Relaxed structures: Mg3InN

In Mg3InN, every In atom was replaced by Ga or Tl. Each began in the structure of Mg3InN, and the atoms and the lattice relaxed within its symmetry.

Mg3InN (Pm-3m), relaxed in r2SCAN (VASP):
{"group": "Pm-3m", "cell": {"a": 4.352}, "sites": [["In", "1a", 0, 0, 0], ["Mg", "3c", 0, 0.5, 0.5], ["N", "1b", 0.5, 0.5, 0.5]]}

Mg3InN (Pm-3m), relaxed in PBEsol (VASP):
{"group": "Pm-3m", "cell": {"a": 4.353}, "sites": [["In", "1a", 0, 0, 0], ["Mg", "3c", 0, 0.5, 0.5], ["N", "1b", 0.5, 0.5, 0.5]]}

Mg3InN (Pm-3m), relaxed in LDA (ABINIT):
{"group": "Pm-3m", "cell": {"a": 4.303}, "sites": [["In", "1a", 0, 0, 0], ["Mg", "3c", 0, 0.5, 0.5], ["N", "1b", 0.5, 0.5, 0.5]]}

Mg3InN (Pm-3m), relaxed in OFR2 (VASP):
{"group": "Pm-3m", "cell": {"a": 4.334}, "sites": [["In", "1a", 0, 0, 0], ["Mg", "3c", 0, 0.5, 0.5], ["N", "1b", 0.5, 0.5, 0.5]]}

Mg3InN (Pm-3m), relaxed in LAK (VASP):
{"group": "Pm-3m", "cell": {"a": 4.373}, "sites": [["In", "1a", 0, 0, 0], ["Mg", "3c", 0, 0.5, 0.5], ["N", "1b", 0.5, 0.5, 0.5]]}

Mg3InN (Pm-3m), relaxed in HSE06 (VASP):
{"group": "Pm-3m", "cell": {"a": 4.363}, "sites": [["In", "1a", 0, 0, 0], ["Mg", "3c", 0, 0.5, 0.5], ["N", "1b", 0.5, 0.5, 0.5]]}

Mg3GaN (Pm-3m), relaxed in r2SCAN (VASP):
{"group": "Pm-3m", "cell": {"a": 4.253}, "sites": [["Ga", "1a", 0, 0, 0], ["Mg", "3c", 0, 0.5, 0.5], ["N", "1b", 0.5, 0.5, 0.5]]}

Mg3GaN (Pm-3m), relaxed in LDA (ABINIT):
{"group": "Pm-3m", "cell": {"a": 4.21}, "sites": [["Ga", "1a", 0, 0, 0], ["Mg", "3c", 0, 0.5, 0.5], ["N", "1b", 0.5, 0.5, 0.5]]}

Mg3GaN (Pm-3m), relaxed in OFR2 (VASP):
{"group": "Pm-3m", "cell": {"a": 4.237}, "sites": [["Ga", "1a", 0, 0, 0], ["Mg", "3c", 0, 0.5, 0.5], ["N", "1b", 0.5, 0.5, 0.5]]}

Mg3GaN (Pm-3m), relaxed in LAK (VASP):
{"group": "Pm-3m", "cell": {"a": 4.262}, "sites": [["Ga", "1a", 0, 0, 0], ["Mg", "3c", 0, 0.5, 0.5], ["N", "1b", 0.5, 0.5, 0.5]]}

Mg3GaN (Pm-3m), relaxed in HSE06 (VASP):
{"group": "Pm-3m", "cell": {"a": 4.269}, "sites": [["Ga", "1a", 0, 0, 0], ["Mg", "3c", 0, 0.5, 0.5], ["N", "1b", 0.5, 0.5, 0.5]]}

Mg3TlN (Pm-3m), relaxed in r2SCAN (VASP):
{"group": "Pm-3m", "cell": {"a": 4.352}, "sites": [["Mg", "3c", 0, 0.5, 0.5], ["N", "1b", 0.5, 0.5, 0.5], ["Tl", "1a", 0, 0, 0]]}

Mg3TlN (Pm-3m), relaxed in PBEsol (VASP):
{"group": "Pm-3m", "cell": {"a": 4.357}, "sites": [["Mg", "3c", 0, 0.5, 0.5], ["N", "1b", 0.5, 0.5, 0.5], ["Tl", "1a", 0, 0, 0]]}

Mg3TlN (Pm-3m), relaxed in LDA (ABINIT):
{"group": "Pm-3m", "cell": {"a": 4.307}, "sites": [["Mg", "3c", 0, 0.5, 0.5], ["N", "1b", 0.5, 0.5, 0.5], ["Tl", "1a", 0, 0, 0]]}

Mg3TlN (Pm-3m), relaxed in OFR2 (VASP):
{"group": "Pm-3m", "cell": {"a": 4.336}, "sites": [["Mg", "3c", 0, 0.5, 0.5], ["N", "1b", 0.5, 0.5, 0.5], ["Tl", "1a", 0, 0, 0]]}
